Relaxed structures: Cr2PAs

In Cr2PAs, every Cr atom was replaced by Mn, Fe or Nb. Each began in the structure of Cr2PAs, and the atoms and the lattice relaxed within its symmetry.

Cr2PAs (P-6m2), spin-polarized, unstable to distortion according to a learned potential, relaxed in PBE (VASP):
{"group": "P-6m2", "cell": {"a": 3.52, "c": 5.567}, "sites": [["As", "1d", "1/3", "2/3", 0.5], ["Cr", "2i", "2/3", "1/3", 0.238], ["P", "1a", 0, 0, 0]]}

Fe2PAs (P-6m2), unstable to distortion according to a learned potential, relaxed in PBE (VASP):
{"group": "P-6m2", "cell": {"a": 3.405, "c": 5.126}, "sites": [["As", "1d", "1/3", "2/3", 0.5], ["Fe", "2i", "2/3", "1/3", 0.2374], ["P", "1a", 0, 0, 0]]}

Nb2PAs (P-6m2), held on the lattice of Cr2PAs, relaxed in PBE (VASP):
{"group": "P-6m2", "cell": {"a": 3.52, "c": 5.566}, "sites": [["As", "1d", "1/3", "2/3", 0.5], ["Nb", "2i", "2/3", "1/3", 0.243], ["P", "1a", 0, 0, 0]]}
